Crystal record: CoZnGe (Amm2)

This crystal was built from CoZnSn (Amm2) by replacing Sn by Ge.

Method
r2SCAN: meta-GGA DFT (VASP), gave the structure
PBEsol: plane-wave DFT (VASP), relaxed for itself
MACE-MPA-0: machine-learned potential, relaxed for itself

Computing times, on virtual CPUs of a shared Intel Xeon server
Method | k-points | One run
r2SCAN (VASP) | 8×8×8 | not given
r2SCAN (GPAW) | 8×8×8 | 5.4 min on 8 CPUs
PBEsol (VASP) | 8×8×8 | not given
SCAN (VASP) | 8×8×8 | not given
rMS-RPBEl (VASP) | 8×8×8 | not given
MACE-MPA-0 | n/a | under 1 s on 1 CPU
One run is the wall time to compute the 6-atom cell from scratch, at fixed geometry with those k-points, plus any analysis of its bands, orbitals and charges, which differs between methods.

The properties listed below are for a state with no moment on Co. The density of states is a broadened average over interpolated bands, and can be 20% or more from the value at the Fermi level itself.

Properties
Property | Method and value
Formation energy (eV/atom) | r2SCAN gives −0.018, PBEsol gives −0.137, MACE-MPA-0 gives −0.117
Volume per atom (Å³) | r2SCAN gives 14.43, PBEsol gives 14.29, MACE-MPA-0 gives 14.85
Bulk modulus (GPa) | MACE-MPA-0 gives 132
Density of states within 0.4 eV of E_F (states/eV per atom) | r2SCAN gives 0.54, PBEsol gives 0.58

It has no band gap in r2SCAN, and the states at the Fermi level are mainly Co d.

Stability
At 0 K, MACE-MPA-0 finds no imaginary vibration in a supercell of 48 atoms.

Structure
data_CoZnGe
_symmetry_space_group_name_H-M 'Amm2'
_symmetry_Int_Tables_number 38
_cell_length_a 4.042
_cell_length_b 5.264
_cell_length_c 8.139
_cell_angle_alpha 90
_cell_angle_beta 90
_cell_angle_gamma 90
loop_
_atom_site_label
_atom_site_fract_x
_atom_site_fract_y
_atom_site_fract_z
Co1 0 0.2588 0.003
Zn1 0 0 0.7587
Zn2 0.5 0 0.9907
Ge1 0 0 0.244
Ge2 0.5 0 0.5048